Relaxed structures: YScPd

In YScPd, one Sc atom in 9 was replaced by Zn, In or Ta. All runs used one cell of 27 atoms, in which the atoms and the lattice relaxed.

YScPd (P31m), relaxed in r2SCAN:
{"group": "P31m", "cell": {"a": 7.082, "c": 4.776}, "sites": [["Pd", "1a", 0, 0, 0.001], ["Pd", "2b", "1/3", "2/3", 0.4992], ["Sc", "3c", 0, 0.2606, 0.5], ["Y", "3c", 0, 0.5929, 0.0003]]}

YScPd (P31m), relaxed in PBEsol:
{"group": "P31m", "cell": {"a": 7.023, "c": 4.681}, "sites": [["Pd", "1a", 0, 0, 0.9997], ["Pd", "2b", "1/3", "2/3", 0.5006], ["Sc", "3c", 0, 0.741, 0.4999], ["Y", "3c", 0, 0.4084, 0.9998]]}

YScPd (P31m), relaxed in HSE06:
{"group": "P31m", "cell": {"a": 7.084, "c": 4.808}, "sites": [["Pd", "1a", 0, 0, 0.999], ["Pd", "2b", "1/3", "2/3", 0.5006], ["Sc", "3c", 0, 0.7392, 0.5], ["Y", "3c", 0, 0.4063, 0.9999]]}

YScPd (P31m), relaxed in HISS:
{"group": "P31m", "cell": {"a": 7.085, "c": 4.837}, "sites": [["Pd", "1a", 0, 0, 0.9989], ["Pd", "2b", "1/3", "2/3", 0.5006], ["Sc", "3c", 0, 0.7395, 0.5], ["Y", "3c", 0, 0.4063, 0.9999]]}

Zn substituting for Sc in YScPd (P31m), 1 in 9, relaxed in r2SCAN:
27
Lattice="7.0496 -0.0058 4.7103 -3.5332 6.1197 4.7155 -3.5198 -6.108 4.7103" pbc="T T T"
Sc -0.915 -1.49 2.341
Sc 1.748 0.048 2.341
Zn -0.857 1.484 2.346
Y -2.824 0.059 4.637
Y 1.361 2.475 4.637
Y -2.049 3.548 4.571
Y 1.437 -2.489 4.718
Y -2.136 -3.611 4.763
Pd 0.019 -0.033 4.801
Y 4.195 0.044 4.763
Sc 2.629 -4.554 7.043
Pd 0.037 -4.09 7.099
Pd 3.523 -2.077 7.099
Pd -3.515 -2.039 7.068
Sc -0.897 -1.57 7.085
Sc 1.808 -0.008 7.085
Sc -5.175 0.052 7.065
Sc -0.938 1.625 7.105
Pd 3.523 2.025 7.068
Pd -3.536 2.136 7.053
Pd -0.082 4.131 7.053
Sc 2.543 4.508 7.065
Y -2.909 0.017 9.44
Pd 0.006 -0.011 9.424
Y 1.439 2.528 9.44
Y 1.475 -2.554 9.554
Pd 0.047 -0.082 14.038

Zn substituting for Sc in YScPd (P31m), 1 in 9, relaxed in PBEsol:
27
Lattice="7.004 0.0083 4.6156 -3.4978 6.0583 4.62 -3.5092 -6.0615 4.6156" pbc="T T T"
Sc -0.901 -1.474 2.29
Sc 1.727 0.043 2.29
Zn -0.844 1.463 2.299
Y -2.026 3.508 4.466
Y 1.426 -2.469 4.622
Y -2.818 0.048 4.551
Y 1.367 2.465 4.551
Y -2.119 -3.57 4.668
Pd 0.014 -0.025 4.677
Y 4.151 0.05 4.668
Sc 2.601 -4.504 6.913
Pd -3.49 -2.025 6.926
Sc -0.881 -1.558 6.949
Sc -5.163 0.039 6.921
Sc 1.79 -0.016 6.949
Pd 3.499 2.01 6.926
Pd -3.507 2.097 6.912
Pd -0.063 4.085 6.912
Sc 2.547 4.49 6.921
Pd 0.019 -4.067 6.951
Pd 3.512 -2.05 6.951
Sc -0.92 1.594 6.95
Y -2.894 0.015 9.244
Pd 0.003 -0.006 9.236
Y 1.434 2.514 9.244
Y 1.468 -2.543 9.375
Pd 0.031 -0.053 13.782

Zn substituting for Sc in YScPd (P31m), 1 in 9, relaxed in HSE06:
27
Lattice="7.0439 -0.0096 4.7579 -3.5362 6.125 4.767 -3.5137 -6.105 4.7579" pbc="T T T"
Sc -0.922 -1.5 2.371
Sc 1.76 0.048 2.371
Zn -0.862 1.493 2.374
Y -2.055 3.559 4.647
Y -2.825 0.057 4.694
Y 1.364 2.475 4.694
Y -2.13 -3.619 4.804
Y 1.435 -2.485 4.768
Y 4.199 0.035 4.804
Pd 0.015 -0.026 4.859
Sc 2.634 -4.563 7.107
Pd -3.511 -2.018 7.137
Sc -0.905 -1.566 7.147
Sc 1.808 0.001 7.147
Sc -5.169 0.054 7.142
Pd 3.503 2.032 7.137
Pd -3.542 2.149 7.129
Pd -0.09 4.142 7.129
Sc 2.538 4.503 7.142
Pd 0.05 -4.081 7.17
Pd 3.509 -2.083 7.17
Sc -0.941 1.63 7.185
Y -2.9 0.017 9.54
Pd 0.006 -0.011 9.534
Y 1.435 2.52 9.54
Y 1.466 -2.54 9.624
Pd 0.054 -0.093 14.173

Zn substituting for Sc in YScPd (P31m), 1 in 9, relaxed in HISS:
27
Lattice="7.0401 -0.0065 4.775 -3.542 6.1349 4.7997 -3.5144 -6.1001 4.775" pbc="T T T"
Sc -0.923 -1.498 2.381
Sc 1.759 0.05 2.381
Zn -0.86 1.49 2.393
Y -2.823 0.064 4.714
Y 1.356 2.477 4.714
Y -2.061 3.569 4.672
Y -2.128 -3.619 4.827
Y 1.432 -2.48 4.787
Y 4.198 0.033 4.827
Pd 0.01 -0.018 4.888
Sc 2.63 -4.555 7.138
Pd 0.05 -4.07 7.206
Pd 3.5 -2.078 7.206
Pd -3.516 -2.017 7.169
Sc -0.904 -1.554 7.178
Sc 1.798 0.006 7.178
Sc -5.178 0.066 7.173
Sc -0.949 1.643 7.22
Pd 3.505 2.036 7.169
Pd -3.552 2.161 7.157
Pd -0.095 4.156 7.157
Sc 2.532 4.518 7.173
Y -2.908 0.034 9.585
Pd -0.007 0.013 9.579
Y 1.424 2.536 9.585
Y 1.461 -2.53 9.672
Pd 0.046 -0.079 14.241

In substituting for Sc in YScPd (P31m), 1 in 9, relaxed in r2SCAN:
27
Lattice="7.0719 -0.0296 4.7275 -3.564 6.1731 4.7313 -3.5103 -6.1392 4.7275" pbc="T T T"
In -0.866 1.5 2.349
Sc -0.906 -1.573 2.36
Sc 1.815 -0.001 2.36
Y -2.08 3.603 4.623
Y 1.456 -2.522 4.741
Y -2.851 0.044 4.677
Y 1.388 2.491 4.677
Y -2.113 -3.636 4.77
Pd 0.027 -0.047 4.822
Y 4.205 0.012 4.77
Sc 2.648 -4.586 7.065
Pd 0.052 -4.108 7.127
Pd 3.531 -2.099 7.127
Pd -3.508 -1.958 7.086
Sc -0.899 -1.576 7.088
Sc 1.814 -0.01 7.088
Sc -5.207 0.083 7.104
Sc -0.94 1.628 7.131
Pd -3.539 2.142 7.081
Pd 3.449 2.059 7.086
Pd -0.085 4.136 7.081
Sc 2.532 4.551 7.104
Y 1.464 -2.536 9.542
Y -2.905 0.019 9.465
Pd 0.003 -0.005 9.453
Y 1.436 2.525 9.465
Pd 0.048 -0.083 14.089

In substituting for Sc in YScPd (P31m), 1 in 9, relaxed in PBEsol:
27
Lattice="7.0206 -0.0214 4.6339 -3.531 6.1159 4.637 -3.4917 -6.0908 4.6339" pbc="T T T"
Sc -0.889 -1.556 2.311
Sc 1.792 -0.008 2.311
In -0.856 1.482 2.304
Y -2.062 3.571 4.519
Y 1.447 -2.506 4.647
Y -2.839 0.041 4.585
Y 1.384 2.479 4.585
Y -2.096 -3.595 4.68
Pd 0.028 -0.048 4.704
Y 4.161 0.018 4.68
Sc 2.622 -4.542 6.938
Pd -3.483 -1.946 6.945
Pd 3.427 2.043 6.945
Pd -3.505 2.106 6.941
Pd -0.072 4.089 6.941
Pd 0.036 -4.084 6.982
Pd 3.519 -2.073 6.982
Sc -0.884 -1.564 6.955
Sc 1.796 -0.017 6.955
Sc -5.187 0.074 6.958
Sc -0.922 1.597 6.978
Sc 2.529 4.529 6.958
Y -2.889 0.022 9.273
Pd 0 0 9.267
Y 1.426 2.513 9.273
Y 1.455 -2.52 9.364
Pd 0.035 -0.061 13.832

In substituting for Sc in YScPd (P31m), 1 in 9, relaxed in HSE06:
27
Lattice="7.0637 -0.0243 4.7705 -3.5604 6.1668 4.782 -3.5108 -6.1295 4.7705" pbc="T T T"
Sc -0.914 -1.568 2.385
Sc 1.815 0.008 2.385
In -0.872 1.51 2.375
Y -2.85 0.041 4.727
Y 1.389 2.489 4.727
Y -2.079 3.6 4.691
Y -2.11 -3.637 4.807
Y 1.45 -2.511 4.786
Y 4.205 0.009 4.807
Pd 0.021 -0.037 4.866
Sc 2.645 -4.582 7.126
Sc -0.906 -1.568 7.145
Sc 1.811 0.001 7.145
Pd 0.061 -4.091 7.19
Pd 3.513 -2.098 7.19
Pd -3.504 -1.949 7.151
Sc -5.197 0.077 7.177
Sc -0.945 1.636 7.209
Pd 3.44 2.061 7.151
Pd -3.549 2.152 7.15
Pd -0.089 4.149 7.15
Sc 2.532 4.539 7.177
Y 1.457 -2.524 9.616
Y -2.901 0.018 9.561
Pd -0.001 0.001 9.56
Y 1.435 2.521 9.561
Pd 0.048 -0.084 14.223

In substituting for Sc in YScPd (P31m), 1 in 9, relaxed in HISS:
27
Lattice="7.0622 -0.0235 4.7935 -3.5623 6.1701 4.8099 -3.5108 -6.1278 4.7935" pbc="T T T"
Sc -0.917 -1.569 2.396
Sc 1.818 0.009 2.396
In -0.87 1.508 2.388
Y -2.846 0.045 4.75
Y 1.384 2.488 4.75
Y -2.079 3.601 4.716
Y -2.11 -3.641 4.834
Y 1.448 -2.508 4.813
Y 4.208 0.007 4.834
Pd 0.017 -0.029 4.892
Sc 2.646 -4.583 7.16
Pd 0.067 -4.081 7.23
Pd 3.501 -2.099 7.23
Pd -3.505 -1.957 7.186
Sc -0.907 -1.559 7.18
Sc 1.804 0.006 7.18
Sc -5.199 0.078 7.215
Sc -0.951 1.647 7.248
Pd 3.447 2.057 7.186
Pd -3.558 2.156 7.18
Pd -0.089 4.159 7.18
Sc 2.532 4.541 7.215
Y -2.903 0.026 9.61
Pd -0.008 0.014 9.611
Y 1.429 2.527 9.61
Y 1.457 -2.523 9.666
Pd 0.049 -0.085 14.303

Ta substituting for Sc in YScPd (P31m), 1 in 9, relaxed in r2SCAN:
27
Lattice="7.0752 0.03 4.7565 -3.5128 6.0843 4.7581 -3.5636 -6.1123 4.7565" pbc="T T T"
Sc -0.987 -1.51 2.375
Sc 1.801 0.1 2.375
Ta -0.903 1.564 2.391
Y 1.416 -2.453 4.743
Y -2.877 0.019 4.744
Pd -0.03 0.053 4.742
Y 1.422 2.501 4.744
Y -2.134 -3.616 4.773
Y 4.199 0.04 4.773
Y -2.075 3.594 4.77
Pd 0.052 -4.054 7.134
Pd -3.551 -2.149 7.143
Pd 3.485 -2.072 7.134
Sc -0.928 -1.586 7.139
Sc -5.195 -0.048 7.136
Sc 1.837 0.011 7.139
Pd 3.637 2 7.143
Pd -3.549 2.06 7.114
Pd -0.01 4.103 7.114
Sc 2.639 4.475 7.136
Sc -0.915 1.585 7.153
Pd 3.5 -6.061 9.52
Y 1.456 -2.522 9.521
Y -2.879 -0.005 9.517
Pd 0.016 -0.028 9.532
Y 1.444 2.491 9.517
Sc -0.886 1.534 11.865

Ta substituting for Sc in YScPd (P31m), 1 in 9, relaxed in PBEsol:
27
Lattice="7.017 0.0298 4.6669 -3.4828 6.0323 4.667 -3.5343 -6.062 4.6669" pbc="T T T"
Sc -0.973 -1.48 2.329
Sc 1.768 0.103 2.329
Ta -0.889 1.539 2.338
Y -2.104 -3.576 4.674
Y 1.41 -2.442 4.656
Y -2.863 0.014 4.659
Y 4.149 0.034 4.674
Pd -0.029 0.051 4.668
Y 1.419 2.487 4.659
Y -2.051 3.552 4.679
Pd 0.049 -4.02 6.998
Pd -3.51 -2.126 7.008
Pd 3.457 -2.052 6.998
Sc -0.911 -1.563 7.004
Sc -5.161 -0.051 7.002
Sc 1.809 0.008 7.004
Sc -0.903 1.564 7.023
Pd -3.522 2.045 6.982
Pd 3.596 1.977 7.008
Pd -0.01 4.073 6.982
Sc 2.625 4.444 7.002
Pd 3.468 -6.006 9.335
Y 1.451 -2.514 9.34
Y -2.864 -0.01 9.339
Pd 0.018 -0.031 9.342
Y 1.441 2.476 9.339
Sc -0.869 1.506 11.64

Ta substituting for Sc in YScPd (P31m), 1 in 9, relaxed in HSE06:
27
Lattice="7.0757 0.0348 4.785 -3.5126 6.0841 4.7923 -3.568 -6.1103 4.785" pbc="T T T"
Sc -0.989 -1.515 2.385
Sc 1.806 0.099 2.385
Ta -0.91 1.577 2.428
Y -2.146 -3.623 4.812
Y 1.41 -2.443 4.767
Y -2.871 0.02 4.772
Y 4.211 0.047 4.812
Pd -0.032 0.056 4.764
Y 1.418 2.496 4.772
Y -2.08 3.602 4.795
Sc 2.617 -4.533 7.152
Pd 0.051 -4.055 7.183
Pd -3.553 -2.142 7.19
Pd 3.486 -2.072 7.183
Sc -0.932 -1.589 7.188
Sc -5.198 -0.046 7.179
Sc 1.842 0.012 7.188
Sc -0.917 1.589 7.187
Pd 3.632 2.006 7.19
Pd -3.549 2.06 7.161
Pd -0.009 4.103 7.161
Sc 2.639 4.479 7.179
Pd 3.501 -6.064 9.567
Y 1.449 -2.51 9.591
Y -2.876 -0.001 9.572
Pd 0.012 -0.021 9.601
Y 1.439 2.49 9.572

Ta substituting for Sc in YScPd (P31m), 1 in 9, relaxed in HISS:
27
Lattice="7.0777 0.0426 4.8077 -3.5097 6.079 4.8191 -3.5757 -6.1082 4.8077" pbc="T T T"
Sc -0.995 -1.514 2.388
Sc 1.809 0.105 2.388
Ta -0.909 1.575 2.46
Y -2.155 -3.62 4.834
Y 1.404 -2.431 4.787
Y -2.875 0.019 4.798
Pd -0.042 0.073 4.761
Y 4.212 0.056 4.834
Y 1.421 2.5 4.798
Y -2.079 3.6 4.817
Sc 2.613 -4.525 7.185
Pd 0.049 -4.053 7.222
Pd -3.556 -2.15 7.228
Pd 3.485 -2.069 7.222
Sc -0.935 -1.589 7.228
Sc -5.2 -0.051 7.218
Sc 1.844 0.015 7.228
Sc -0.917 1.588 7.218
Pd 3.64 2.004 7.228
Pd -3.549 2.057 7.202
Pd -0.007 4.102 7.202
Sc 2.645 4.478 7.218
Pd 3.495 -6.053 9.621
Y 1.446 -2.504 9.644
Y -2.875 0.005 9.618
Pd 0.012 -0.02 9.645
Y 1.434 2.492 9.618
